Relaxed structures: W2MoSi6

Biaxial strain was applied to W2MoSi6 in the (100) plane. Positive strain is tensile. Indices refer to the conventional cell of the ordered crystal (C222). On the hexagonal axes of the simpler crystal in which Mo and W aren't told apart, (100) is of the type {11-20}. The atoms and the rest of the lattice relaxed, so that the only stress is the imposed one.

W2MoSi6 (C222), +0.8% biaxial strain in the (100) plane, relaxed in PBE (GPAW):
{"group": "C222", "cell": {"a": 4.598, "b": 8.068, "c": 6.69}, "sites": [["Mo", "2b", 0, 0.5, 0], ["Si", "4g", 0, 0.1629, 0], ["Si", "8l", 0.2469, 0.0818, 0.6674], ["W", "4k", 0.25, 0.25, 0.3333]]}

W2MoSi6 (C222), +1.6% biaxial strain in the (100) plane, relaxed in PBE (GPAW):
{"group": "C222", "cell": {"a": 4.58, "b": 8.133, "c": 6.744}, "sites": [["Mo", "2b", 0, 0.5, 0], ["Si", "4g", 0, 0.1627, 0], ["Si", "8l", 0.2471, 0.082, 0.6674], ["W", "4k", 0.25, 0.25, 0.3332]]}

W2MoSi6 (C222), +2.4% biaxial strain in the (100) plane, relaxed in PBE (GPAW):
{"group": "C222", "cell": {"a": 4.563, "b": 8.197, "c": 6.797}, "sites": [["Mo", "2b", 0, 0.5, 0], ["Si", "4g", 0, 0.1625, 0], ["Si", "8l", 0.2474, 0.0822, 0.6675], ["W", "4k", 0.25, 0.25, 0.3331]]}

W2MoSi6 (C222), +2.4% biaxial strain in the (100) plane, other dimensions held, relaxed in PBE (GPAW):
{"group": "C222", "cell": {"a": 4.616, "b": 8.197, "c": 6.797}, "sites": [["Mo", "2b", 0, 0.5, 0], ["Si", "4g", 0, 0.1627, 0], ["Si", "8l", 0.2473, 0.0822, 0.6674], ["W", "4k", 0.25, 0.25, 0.3331]]}
